Computed properties of Ta2TiN3 (Amm2)

This crystal was derived from Ta2WN3 (Amm2; itself made from TaN by substitution) by replacing W by Ti.

Structure relaxed by r2SCAN in our DFT code. Relaxed separately: PBEsol (our DFT code).

Computing times, on virtual CPUs of a shared AMD EPYC server
Method | k-points | One run
r2SCAN (our DFT code) | 13×13×13 | 1.9 min on 1 CPU
PBEsol (our DFT code) | 13×13×13 | 83 s on 1 CPU
OFR2 (VASP) | 13×13×13 | not given
LAK (VASP) | 13×13×13 | not given
HSE06 (our DFT code) | 11×11×11 | 48 s on 8 CPUs
HISS+SOC (our DFT code) | 11×11×11 | 4.3 min on 16 CPUs
PBEsol+DMFT (w2dynamics) | 12×12×12 | not given
One run is the wall time to compute the 6-atom cell from scratch, at fixed geometry with those k-points, plus any analysis of its bands, orbitals and charges, which differs between methods. DMFT's k-points and times are for primitive cells, which can have fewer atoms, and one run covers its bands and all the iterations of its loop.

The plasma energy is the unscreened one, from the bands' slopes on the Fermi surface, which was sampled on a fine grid of its own, and not on the k-mesh. It is not the plasmon's energy, which is shifted by transitions between bands. Among metals that have been measured, Drude fits to optical data mostly come within 10% of such values for simple and noble metals. They are up to about 40% lower for transition metals and their compounds, and lower still for strongly correlated ones. The mean over directions is a root mean square. Spin-orbit coupling can matter with Ta: in tests on metals with 5d elements, it lowered the plasma energy by 5% typically and 17% at most. The resistivity is only the part that phonons cause in a perfect, ordered crystal, by the Boltzmann equation with harmonic phonons and no thermal expansion. In tests, half of 74 compounds measured 1.1 to 2 times r2SCAN's value, or 1.2 to 2.1 times PBEsol's, in part from their defects. A quarter measured more, carbides often several times as much, and a few about a third less than was computed. Spin-orbit coupling is left out, and can matter with Ta: in tests with Ta, W, Re, Ir and Pt, leaving it out put the resistivity 4 to 36% low. The mean over directions is the inverse of the mean conductivity, and is near a polycrystal's value.

{"space_group": "Amm2 (No. 38)", "abc_angstrom": [2.825, 2.923, 15.187], "angles": [90, 90, 90], "sites": [["N", "2a", 0, 0, 0.1112], ["N", "2a", 0, 0, 0.7782], ["N", "2a", 0, 0, 0.4438], ["Ta", "2b", 0.5, 0, 0.9998], ["Ta", "2b", 0.5, 0, 0.6691], ["Ti", "2b", 0.5, 0, 0.3312]]}

Property | Method and value
Formation energy (eV/atom) | r2SCAN gives −1.393, PBEsol gives −1.400
Volume per atom (Å³) | r2SCAN gives 10.45, PBEsol gives 10.29
Resistivity from phonons at 300 K (mean over directions), in μΩ cm | r2SCAN gives 45.5, PBEsol gives 29.2
Drude plasma energy (mean over directions), in eV | r2SCAN gives 3.27, PBEsol gives 3.41

It has no band gap in r2SCAN, and the states at the Fermi level are mainly Ti d and Ta d. It has none in HSE06 or HISS+SOC either. Dynamical mean-field theory (PBEsol+DMFT in w2dynamics; U = 4.6 eV and J = 0.57 eV on Ti d; a static U of 6 eV on N p) describes the paramagnet at 600 K. Such results depend on U and J, and some true Mott insulators stay metals. The paramagnet is a Fermi liquid. It has a mass enhancement of 1.1 and no large unscreened d moment.

At 0 K, r2SCAN finds no imaginary vibration in a supercell of 750 atoms.